Relaxed structures: MgO

In MgO, one Mg atom in 27 was replaced by Fe or Sb. All runs used one cell of 54 atoms, in which the atoms and the lattice relaxed.

Fe substituting for Mg in MgO (Fm-3m), 1 in 27, spin-polarized, relaxed in PBE (VASP):
{"group": "Fm-3m", "cell": {"a": 12.753}, "sites": [["Fe", "4a", 0, 0, 0], ["Mg", "24e", 0, 0, 0.3339], ["Mg", "32f", 0.1666, 0.1666, 0.3334], ["Mg", "48h", 0, 0.1666, 0.1666], ["O", "4b", 0, 0, 0.5], ["O", "24e", 0, 0, 0.1695], ["O", "32f", 0.1666, 0.1666, 0.1666], ["O", "48i", 0, 0.1666, 0.3334]]}

Sb substituting for Mg in MgO (Fm-3m), 1 in 27, relaxed in PBE (VASP):
{"group": "Fm-3m", "cell": {"a": 12.913}, "sites": [["Mg", "24e", 0, 0, 0.3358], ["Mg", "32f", 0.1665, 0.1665, 0.3335], ["Mg", "48h", 0, 0.1695, 0.1695], ["O", "4b", 0, 0, 0.5], ["O", "24e", 0, 0, 0.1785], ["O", "32f", 0.1664, 0.1664, 0.1664], ["O", "48i", 0, 0.1666, 0.3334], ["Sb", "4a", 0, 0, 0]]}
